Monoclinic MgGeIn2Sb2O8 from first principles

This crystal was derived from MgGeIn4S8 (R3m) by replacing 50% of the In by Al in an ordered pattern, then replacing S by O, then replacing Al by Sb.

Structure relaxed by r2SCAN in the program VASP. Also run on that structure: mBJ (VASP). Relaxed separately: PBEsol (VASP).

Computing times, on virtual CPUs of a shared AMD EPYC server
Method | k-points | One run
r2SCAN (VASP) | 5×6×6 | 4.4 min on 12 CPUs
PBEsol (VASP) | 5×6×6 | 3.5 min on 6 CPUs
mBJ (VASP) | 5×6×6 | 9.2 min on 4 CPUs
One run is the wall time to compute the 14-atom cell from scratch, at fixed geometry with those k-points, plus any analysis of its bands, orbitals and charges, which differs between methods.

Spin-orbit coupling is left out of the properties listed below, though the crystal holds Sb.

The crystal is monoclinic, Cm (No. 8), with a = 11.029 Å, b = 6.495 Å, c = 7.584 Å, β = 126.7°. Its sites are Mg 2a (0.9324, 0, 0.864); O 2a (0.6132, 0, 0.470), 2a (0.0851, 0, 0.806), 4b (0.3746, 0.216, 0.833), 2a (0.1622, 0, 0.491), 4b (0.3831, 0.264, 0.321), 2a (0.7347, 0, 0.911); Ge 2a (0.3717, 0, 0.668); Sb 2a (0.7391, 0, 0.174), 2a (0.4067, 0, 0.184); In 4b (0.1252, 0.241, 0.656). Mg has 4 O at 1.92 to 2.41 Å; In has 6 O at 2.13 to 2.34 Å; Ge has 3 O at 1.85 to 1.87 Å.

At 0 K, the machine-learned potential SevenNet-0 finds a vibration that is very soft or unstable.

Property | Method and value
Band gap (eV) | r2SCAN gives 2.18, mBJ gives 2.55, PBEsol gives 1.86
Formation energy (eV/atom) | r2SCAN gives −1.622, PBEsol gives −1.521
Volume per atom (Å³) | r2SCAN gives 15.56, PBEsol gives 14.88
Harmonic-mean electron mass (m_e) | PBEsol gives 1.284
Harmonic-mean hole mass (m_e) | PBEsol gives 2.32

In r2SCAN the gap is indirect; the conduction edge is mainly Sb p and O p. The hybrid HSE06 in the program VASP has no result, as it relaxes the crystal to another structure.